Relaxed structures: BaNiO3

In BaNiO3, one Ni atom in 6 was replaced by Si, Zn or Ge. All runs used one cell of 30 atoms, in which the atoms and the lattice relaxed.

Si substituting for Ni in BaNiO3 (P63/mmc), 1 in 6, relaxed in HSE06:
{"group": "R-3", "cell": {"a": 9.786, "c": 14.258}, "sites": [["Ba", "18f", 0.001, 0.6686, 0.2483], ["Ni", "3b", 0, 0, 0.5], ["Ni", "6c", 0, 0, 0.1651], ["Ni", "6c", 0, 0, 0.3327], ["O", "18f", 0.0001, 0.8548, 0.7509], ["O", "18f", 0.0002, 0.8583, 0.079], ["O", "18f", 0.0003, 0.1453, 0.5836], ["Si", "3a", 0, 0, 0]]}

Si substituting for Ni in BaNiO3 (P63/mmc), 1 in 6, relaxed in PBEsol:
{"group": "R-3", "cell": {"a": 9.687, "c": 14.276}, "sites": [["Ba", "18f", 0.001, 0.6655, 0.9141], ["Ni", "3b", 0, 0, 0.5], ["Ni", "6c", 0, 0, 0.1652], ["Ni", "6c", 0, 0, 0.3328], ["O", "18f", 0.0002, 0.8554, 0.0786], ["O", "18f", 0.0002, 0.8519, 0.7508], ["O", "18f", 0.0004, 0.1485, 0.5836], ["Si", "3a", 0, 0, 0]]}

Si substituting for Ni in BaNiO3 (P63/mmc), 1 in 6, relaxed in r2SCAN:
{"group": "R-3", "cell": {"a": 9.794, "c": 14.279}, "sites": [["Ba", "18f", 0.001, 0.6657, 0.9147], ["Ni", "3b", 0, 0, 0.5], ["Ni", "6c", 0, 0, 0.1652], ["Ni", "6c", 0, 0, 0.3328], ["O", "18f", 0.0001, 0.8534, 0.7508], ["O", "18f", 0.0002, 0.8574, 0.0785], ["O", "18f", 0.0004, 0.1468, 0.5836], ["Si", "3a", 0, 0, 0]]}

Zn substituting for Ni in BaNiO3 (P63/mmc), 1 in 6, spin-polarized, relaxed in HSE06:
{"group": "R-3", "cell": {"a": 9.796, "c": 14.488}, "sites": [["Ba", "18f", 0.0001, 0.6648, 0.9153], ["Ni", "3b", 0, 0, 0.5], ["Ni", "6c", 0, 0, 0.1702], ["Ni", "6c", 0, 0, 0.3352], ["O", "18f", 0.0001, 0.8554, 0.7472], ["O", "18f", 0.0001, 0.145, 0.5824], ["O", "18f", 0.0001, 0.8497, 0.0915], ["Zn", "3a", 0, 0, 0]]}

Zn substituting for Ni in BaNiO3 (P63/mmc), 1 in 6, spin-polarized, relaxed in PBEsol:
{"group": "R-3", "cell": {"a": 9.675, "c": 14.506}, "sites": [["Ba", "18f", 0.0009, 0.3324, 0.7528], ["Ni", "3b", 0, 0, 0.5], ["Ni", "6c", 0, 0, 0.1695], ["Ni", "6c", 0, 0, 0.3354], ["O", "18f", 0.0002, 0.148, 0.582], ["O", "18f", 0.0002, 0.8452, 0.094], ["O", "18f", 0.0004, 0.1481, 0.254], ["Zn", "3a", 0, 0, 0]]}

Zn substituting for Ni in BaNiO3 (P63/mmc), 1 in 6, spin-polarized, relaxed in r2SCAN:
{"group": "R-3", "cell": {"a": 9.803, "c": 14.463}, "sites": [["Ba", "18f", 0.0002, 0.6652, 0.9156], ["Ni", "3b", 0, 0, 0.5], ["Ni", "6c", 0, 0, 0.1691], ["Ni", "6c", 0, 0, 0.3347], ["O", "18f", 0, 0.1463, 0.2522], ["O", "18f", 0, 0.1465, 0.5826], ["O", "18f", 0.0001, 0.8485, 0.0905], ["Zn", "3a", 0, 0, 0]]}

Ge substituting for Ni in BaNiO3 (P63/mmc), 1 in 6, relaxed in HSE06:
{"group": "R-3", "cell": {"a": 9.811, "c": 14.395}, "sites": [["Ba", "18f", 0.0013, 0.6641, 0.9132], ["Ge", "3a", 0, 0, 0], ["Ni", "3b", 0, 0, 0.5], ["Ni", "6c", 0, 0, 0.1685], ["Ni", "6c", 0, 0, 0.3344], ["O", "18f", 0.0001, 0.8557, 0.7486], ["O", "18f", 0.0003, 0.8533, 0.0854], ["O", "18f", 0.0003, 0.1449, 0.5828]]}

Ge substituting for Ni in BaNiO3 (P63/mmc), 1 in 6, relaxed in PBEsol:
{"group": "R-3", "cell": {"a": 9.708, "c": 14.418}, "sites": [["Ba", "18f", 0.0012, 0.6638, 0.9126], ["Ge", "3a", 0, 0, 0], ["Ni", "3b", 0, 0, 0.5], ["Ni", "6c", 0, 0, 0.1685], ["Ni", "6c", 0, 0, 0.3345], ["O", "18f", 0.0003, 0.8501, 0.0856], ["O", "18f", 0.0003, 0.8527, 0.7485], ["O", "18f", 0.0006, 0.1483, 0.5827]]}

Ge substituting for Ni in BaNiO3 (P63/mmc), 1 in 6, relaxed in r2SCAN:
{"group": "R-3", "cell": {"a": 9.817, "c": 14.411}, "sites": [["Ba", "18f", 0.0011, 0.6642, 0.9135], ["Ge", "3a", 0, 0, 0], ["Ni", "3b", 0, 0, 0.5], ["Ni", "6c", 0, 0, 0.1685], ["Ni", "6c", 0, 0, 0.3344], ["O", "18f", 0.0002, 0.8542, 0.7486], ["O", "18f", 0.0003, 0.8522, 0.085], ["O", "18f", 0.0004, 0.1466, 0.5828]]}

Ge substituting for Ni in BaNiO3 (P63/mmc), 1 in 6, relaxed in r2SCAN+rVV10:
{"group": "R-3", "cell": {"a": 9.757, "c": 14.351}, "sites": [["Ba", "18f", 0.001, 0.6643, 0.9137], ["Ge", "3a", 0, 0, 0], ["Ni", "3b", 0, 0, 0.5], ["Ni", "6c", 0, 0, 0.1685], ["Ni", "6c", 0, 0, 0.3344], ["O", "18f", 0.0002, 0.8532, 0.7486], ["O", "18f", 0.0002, 0.8512, 0.0851], ["O", "18f", 0.0004, 0.1475, 0.5828]]}
